Relaxed structures: RuRh2Co2Al5

In RuRh2Co2Al5, one Al atom in 15 (next to 6 Al, 3 Co, 4 Rh and 1 Ru) was replaced by Fe, Ge or Cd. All runs used one cell of 30 atoms, in which the atoms and the lattice relaxed.

RuRh2Co2Al5 (started in Cm), relaxed in HSE06:
30
Lattice="1.3709 -4.1146 -4.8564 -4.8027 2.0608 -4.8607 6.1701 6.1719 0.0003" pbc="T T T"
Rh -1.406 -2.055 -8.271
Al -2.796 0.003 -7.761
Al 3.375 2.059 -7.759
Co 2.069 0.002 -7.258
Co 2.067 4.118 -7.26
Al 0.752 2.06 -6.792
Rh -0.7 0.002 -6.337
Rh -0.701 4.118 -6.338
Al 4.061 0.001 -5.828
Al -2.112 2.06 -5.831
Al 4.06 4.116 -5.829
Co 2.743 2.059 -5.353
Co 2.742 6.174 -5.355
Al 1.385 0.001 -4.871
Al 1.383 4.117 -4.872
Ru 0.019 -2.056 -4.364
Ru 0.018 2.06 -4.366
Ru 0.017 6.175 -4.367
Al -1.348 0.002 -3.891
Al 4.824 2.058 -3.89
Al -1.349 4.117 -3.893
Rh 3.396 0 -3.412
Rh 3.395 4.116 -3.413
Al 2.005 2.058 -2.901
Co 0.699 0.001 -2.4
Al -0.618 2.059 -1.934
Al 5.553 4.115 -1.932
Rh 4.1 6.173 -1.479
Co 1.374 2.057 -0.496
Al 0.015 0 -0.013

Fe substituting for Al (next to 6 Al, 3 Co, 4 Rh and 1 Ru) in RuRh2Co2Al5 (Cm), 1 in 15, spin-polarized, relaxed in r2SCAN:
30
Lattice="1.3764 -4.136 -4.8875 -4.8228 2.0661 -4.8874 6.2001 6.203 0.0026" pbc="T T T"
Rh -1.399 -2.065 -8.317
Al -2.804 -0.007 -7.801
Al 3.397 2.07 -7.789
Co 2.08 -0.005 -7.312
Co 2.078 4.132 -7.314
Al 0.758 2.056 -6.832
Rh -0.695 -0.001 -6.373
Rh -0.701 4.132 -6.37
Al 4.075 -0.001 -5.86
Al -2.122 2.065 -5.864
Fe 4.016 4.138 -5.869
Co 2.769 2.077 -5.368
Co 2.763 6.193 -5.373
Al 1.398 -0.002 -4.906
Al 1.402 4.13 -4.896
Ru 0.01 -2.065 -4.403
Ru 0.019 2.067 -4.399
Ru 0.019 6.198 -4.395
Al -1.356 -0.003 -3.921
Al 4.839 2.072 -3.921
Al -1.354 4.132 -3.909
Rh 3.418 -0.004 -3.424
Rh 3.421 4.136 -3.407
Al 2.014 2.066 -2.911
Co 0.704 0 -2.428
Al -0.625 2.069 -1.948
Al 5.582 4.14 -1.948
Rh 4.135 6.203 -1.482
Co 1.38 2.069 -0.493
Al 0.023 0.007 -0.019

Fe substituting for Al (next to 6 Al, 3 Co, 4 Rh and 1 Ru) in RuRh2Co2Al5 (Cm), 1 in 15, spin-polarized, relaxed in PBEsol (doubtful: it relaxed to a cell whose proportions differ from the given one's by over 8%):
30
Lattice="1.3747 -4.1194 -4.8709 -4.8071 2.0602 -4.8701 6.182 6.1799 -0.0018" pbc="T T T"
Rh -1.391 -2.06 -8.282
Al -2.795 -0.009 -7.771
Al 3.389 2.069 -7.763
Co 2.075 0.001 -7.289
Co 2.08 4.121 -7.289
Al 0.762 2.057 -6.811
Rh -0.693 -0.001 -6.352
Rh -0.694 4.12 -6.349
Al 4.062 0.002 -5.843
Al -2.12 2.059 -5.846
Fe 4.009 4.122 -5.849
Co 2.762 2.077 -5.357
Co 2.763 6.163 -5.36
Al 1.399 -0.002 -4.89
Al 1.41 4.12 -4.889
Ru 0.004 -2.059 -4.394
Ru 0.019 2.061 -4.387
Ru 0.021 6.18 -4.385
Al -1.356 -0.006 -3.91
Al 4.823 2.067 -3.912
Al -1.351 4.12 -3.899
Rh 3.413 0.001 -3.413
Rh 3.412 4.121 -3.399
Al 2.007 2.061 -2.9
Co 0.701 -0.002 -2.424
Al -0.619 2.06 -1.941
Al 5.571 4.124 -1.943
Rh 4.117 6.183 -1.48
Co 1.376 2.06 -0.487
Al 0.027 0.003 -0.021

Fe substituting for Al (next to 6 Al, 3 Co, 4 Rh and 1 Ru) in RuRh2Co2Al5 (Cm), 1 in 15, spin-polarized, relaxed in HSE06 (doubtful):
30
Lattice="1.3816 -4.1523 -4.9017 -4.8394 2.0762 -4.9027 6.2206 6.228 0.0012" pbc="T T T"
Rh -1.389 -2.074 -8.337
Al -2.809 -0.005 -7.82
Al 3.413 2.078 -7.809
Co 2.088 4.15 -7.357
Al 0.747 2.059 -6.861
Rh -0.698 0.001 -6.393
Rh -0.707 4.15 -6.393
Al 4.104 0.006 -5.875
Al -2.116 2.071 -5.876
Fe 4.018 4.149 -5.89
Co 2.766 -2.073 -5.368
Co 2.768 2.083 -5.363
Co 2.771 6.219 -5.365
Al 1.392 -0.004 -4.927
Al 1.393 4.148 -4.908
Ru 0.018 -2.076 -4.418
Ru 0.013 2.077 -4.422
Ru 0.016 6.226 -4.42
Al -1.357 -0.01 -3.934
Al 4.857 2.088 -3.942
Al -1.352 4.151 -3.919
Rh 3.439 0.001 -3.427
Rh 3.441 4.149 -3.406
Al 2.018 2.079 -2.918
Co 0.711 0.001 -2.459
Co 0.706 4.153 -2.453
Al -0.636 2.077 -1.957
Al 5.588 4.168 -1.962
Rh 4.148 6.229 -1.489
Al 0.017 0.007 -0.027

Ge substituting for Al (next to 6 Al, 3 Co, 4 Rh and 1 Ru) in RuRh2Co2Al5 (Cm), 1 in 15, relaxed in r2SCAN:
30
Lattice="1.3799 -4.13 -4.8808 -4.8179 2.0645 -4.877 6.1984 6.1952 -0.0032" pbc="T T T"
Rh -1.401 -2.066 -8.291
Al -2.811 0.024 -7.822
Al 3.395 2.041 -7.815
Co 2.083 0 -7.298
Co 2.109 4.133 -7.286
Al 0.768 2.06 -6.821
Rh -0.71 -0.015 -6.358
Rh 5.489 2.077 -6.358
Rh -0.698 4.132 -6.358
Al 4.074 0.001 -5.858
Al -2.123 2.064 -5.854
Ge 4.042 4.13 -5.861
Co 2.774 2.089 -5.378
Co 2.775 6.171 -5.383
Al 1.403 0.001 -4.901
Al -4.791 2.065 -4.899
Al 1.372 4.128 -4.882
Ru -0.013 -2.068 -4.41
Ru 0.02 2.063 -4.394
Ru 0.022 6.199 -4.391
Al -1.342 0.019 -3.882
Al 4.858 2.045 -3.881
Al -1.355 4.132 -3.903
Rh 3.423 0.002 -3.423
Rh 3.425 4.128 -3.429
Al 2.019 2.063 -2.912
Co 0.704 -0.004 -2.421
Al -0.581 2.066 -1.949
Al 5.586 4.134 -1.945
Co 1.379 2.064 -0.49

Ge substituting for Al (next to 6 Al, 3 Co, 4 Rh and 1 Ru) in RuRh2Co2Al5 (Cm), 1 in 15, relaxed in PBEsol (doubtful: it relaxed to a cell whose proportions differ from the given one's by over 8%):
30
Lattice="1.3785 -4.1244 -4.8739 -4.8085 2.0632 -4.8702 6.1862 6.1867 -0.005" pbc="T T T"
Rh -1.393 -2.062 -8.274
Al -2.806 0.025 -7.811
Al 3.389 2.04 -7.805
Co 2.079 0.001 -7.294
Co 2.108 4.129 -7.281
Al 0.771 2.059 -6.813
Rh 5.48 2.074 -6.35
Rh -0.708 -0.014 -6.35
Rh -0.696 4.128 -6.349
Al 4.063 0.001 -5.85
Ge 4.033 4.125 -5.853
Al -2.123 2.062 -5.845
Co 2.755 -2.063 -5.358
Co 2.772 2.091 -5.366
Co 2.773 6.16 -5.372
Al 1.403 0.001 -4.897
Al -4.78 2.064 -4.893
Al 1.373 4.124 -4.877
Ru -0.018 -2.065 -4.411
Ru 0.018 2.061 -4.394
Ru 0.019 6.193 -4.391
Al -1.341 0.019 -3.877
Al 4.848 2.043 -3.877
Al -1.354 4.127 -3.898
Rh 3.421 0.002 -3.414
Rh 3.423 4.123 -3.418
Al 2.014 2.061 -2.908
Co 0.703 -0.004 -2.424
Al -0.579 2.064 -1.947
Al 5.58 4.128 -1.945

Ge substituting for Al (next to 6 Al, 3 Co, 4 Rh and 1 Ru) in RuRh2Co2Al5 (Cm), 1 in 15, relaxed in HSE06:
30
Lattice="1.3729 -4.1165 -4.8621 -4.8025 2.0549 -4.8585 6.1789 6.1749 0.0002" pbc="T T T"
Rh -1.405 -2.061 -8.266
Al -2.802 0.021 -7.793
Al 3.381 2.034 -7.784
Co 2.077 -0.002 -7.263
Co 2.101 4.117 -7.249
Al 0.757 2.05 -6.793
Rh -0.71 -0.017 -6.334
Rh 5.468 2.07 -6.333
Rh -0.697 4.116 -6.334
Al 4.067 -0.001 -5.833
Al -2.109 2.056 -5.83
Ge 4.043 4.115 -5.833
Co 2.76 2.076 -5.362
Co 2.762 6.154 -5.365
Al 1.392 0.001 -4.878
Al 1.361 4.112 -4.859
Ru -0.007 -2.062 -4.384
Ru 0.022 2.055 -4.369
Ru 0.026 6.175 -4.366
Al -1.334 0.017 -3.868
Al 4.846 2.038 -3.864
Al -1.348 4.116 -3.888
Rh 3.405 0.002 -3.415
Rh 3.408 4.115 -3.424
Al 2.013 2.055 -2.902
Co 0.703 -0.005 -2.404
Al -0.585 2.059 -1.939
Al 5.561 4.12 -1.934
Co 1.374 2.057 -0.493
Al 0.02 -0.001 -0.019

Cd substituting for Al (next to 6 Al, 3 Co, 4 Rh and 1 Ru) in RuRh2Co2Al5 (Cm), 1 in 15, relaxed in r2SCAN:
30
Lattice="1.3832 -4.1495 -4.9066 -4.851 2.0752 -4.9098 6.2345 6.225 0.0022" pbc="T T T"
Al -2.813 0.007 -7.837
Al 3.407 2.074 -7.835
Co 2.008 4.147 -7.395
Co 2.087 -0.002 -7.331
Al 0.765 2.079 -6.862
Rh -0.655 0.05 -6.417
Rh -0.706 4.142 -6.395
Al 4.096 -0.007 -5.875
Al -2.128 2.081 -5.904
Cd 4.051 4.153 -5.899
Co 2.735 2.005 -5.381
Co 2.735 6.294 -5.388
Al 1.408 -0.005 -4.916
Al 1.389 4.151 -4.906
Ru 0.057 -2.07 -4.391
Ru 0.025 2.077 -4.41
Ru 0.012 6.22 -4.412
Al -1.354 -0.002 -3.935
Al 4.861 2.077 -3.935
Al -1.356 4.152 -3.937
Rh -2.773 2.08 -3.513
Rh 3.438 0.002 -3.443
Rh 3.412 4.142 -3.362
Al 2.021 2.07 -2.917
Co 0.713 0.004 -2.431
Al -0.618 2.075 -1.954
Al 5.618 4.147 -1.948
Rh 4.194 6.183 -1.501
Co 1.395 2.078 -0.497
Al 0.021 0.006 -0.018

Cd substituting for Al (next to 6 Al, 3 Co, 4 Rh and 1 Ru) in RuRh2Co2Al5 (Cm), 1 in 15, relaxed in PBEsol (doubtful: it relaxed to a cell whose proportions differ from the given one's by over 8%):
30
Lattice="1.3811 -4.1421 -4.8986 -4.8404 2.0711 -4.9006 6.2224 6.2141 0.0014" pbc="T T T"
Al -2.806 0.003 -7.818
Al 3.401 2.074 -7.817
Co 2.004 4.139 -7.39
Co 2.084 -0.001 -7.325
Al 0.767 2.075 -6.851
Rh -0.654 0.047 -6.405
Rh -0.702 4.135 -6.384
Al 4.085 -0.007 -5.864
Al -2.127 2.078 -5.895
Cd 4.039 4.146 -5.889
Co 2.731 2.002 -5.365
Co 2.732 6.283 -5.371
Al 1.408 -0.007 -4.909
Al 1.394 4.143 -4.901
Ru 0.053 -2.067 -4.389
Ru 0.023 2.073 -4.407
Ru 0.011 6.209 -4.408
Al -1.354 -0.005 -3.931
Al 4.847 2.075 -3.934
Al -1.353 4.145 -3.93
Rh -2.761 2.076 -3.5
Rh 3.436 0.002 -3.432
Rh 3.412 4.136 -3.353
Al 2.015 2.066 -2.91
Co 0.71 0.003 -2.433
Al -0.616 2.071 -1.951
Al 5.61 4.14 -1.946
Rh 4.185 6.175 -1.499
Co 1.393 2.073 -0.49
Al 0.024 0.007 -0.02

Cd substituting for Al (next to 6 Al, 3 Co, 4 Rh and 1 Ru) in RuRh2Co2Al5 (Cm), 1 in 15, relaxed in HSE06:
30
Lattice="1.3781 -4.1362 -4.8906 -4.836 2.0688 -4.8948 6.2143 6.2051 0.0029" pbc="T T T"
Al -2.801 0.005 -7.815
Al 3.398 2.069 -7.814
Co 2 4.134 -7.366
Co 2.081 -0.002 -7.299
Al 0.757 2.074 -6.841
Rh -0.651 0.055 -6.4
Rh -0.706 4.129 -6.376
Al 4.089 -0.007 -5.853
Al -2.114 2.074 -5.884
Cd 4.046 4.14 -5.878
Co 2.721 1.994 -5.37
Co 2.721 6.279 -5.378
Al 1.396 -0.004 -4.895
Al 1.379 4.138 -4.885
Ru 0.063 -2.063 -4.369
Ru 0.028 2.07 -4.39
Ru 0.014 6.2 -4.393
Al -1.347 -0.004 -3.924
Al 4.849 2.072 -3.923
Al -1.348 4.138 -3.924
Rh -2.77 2.074 -3.511
Rh 3.421 0.002 -3.438
Rh 3.392 4.128 -3.351
Al 2.015 2.063 -2.912
Co 0.714 0.005 -2.416
Al -0.625 2.068 -1.948
Al 5.594 4.133 -1.942
Rh 4.183 6.159 -1.499
Co 1.39 2.071 -0.502
Al 0.013 0.006 -0.014
